Relaxed structures: GeSi7

In GeSi7, one Si atom in 28 (site 7 of 7) was replaced by Co or Ga. All runs used one cell of 32 atoms, in which the atoms and the lattice relaxed.

Co substituting for Si (site 7 of 7) in GeSi7 (R3m), 1 in 28, spin-polarized, relaxed in PBEsol (Quantum ESPRESSO):
{"group": "R3m", "cell": {"a": 7.712, "c": 37.379}, "sites": [["Co", "3a", 0, 0, 0.6279], ["Ge", "3a", 0, 0, 0.8753], ["Ge", "9b", 0.169, 0.338, 0.2096], ["Si", "3a", 0, 0, 0.0608], ["Si", "3a", 0, 0, 0.1249], ["Si", "3a", 0, 0, 0.3121], ["Si", "3a", 0, 0, 0.3747], ["Si", "3a", 0, 0, 0.5694], ["Si", "3a", 0, 0, 0.8115], ["Si", "9b", 0.0001, 0.5, 0.0617], ["Si", "9b", 0.0004, 0.5002, 0.6257], ["Si", "9b", 0.0031, 0.5015, 0.3739], ["Si", "9b", 0.0132, 0.5066, 0.3106], ["Si", "9b", 0.1668, 0.3335, 0.4578], ["Si", "9b", 0.1669, 0.3339, 0.8968], ["Si", "9b", 0.1676, 0.3353, 0.1451]]}

Ga substituting for Si (site 7 of 7) in GeSi7 (R3m), 1 in 28, relaxed in PBEsol (Quantum ESPRESSO):
{"group": "R3m", "cell": {"a": 7.72, "c": 37.958}, "sites": [["Ga", "3a", 0, 0, 0.6253], ["Ge", "3a", 0, 0, 0.8749], ["Ge", "9b", 0.167, 0.3339, 0.2078], ["Si", "3a", 0, 0, 0.063], ["Si", "3a", 0, 0, 0.1244], ["Si", "3a", 0, 0, 0.3127], ["Si", "3a", 0, 0, 0.3749], ["Si", "3a", 0, 0, 0.5632], ["Si", "3a", 0, 0, 0.8116], ["Si", "9b", 0.0001, 0.5, 0.1242], ["Si", "9b", 0.0008, 0.5004, 0.8114], ["Si", "9b", 0.0018, 0.5009, 0.6257], ["Si", "9b", 0.1669, 0.3337, 0.3955], ["Si", "9b", 0.1669, 0.3339, 0.8971], ["Si", "9b", 0.1677, 0.3354, 0.6467], ["Si", "9b", 0.1679, 0.3357, 0.7083]]}
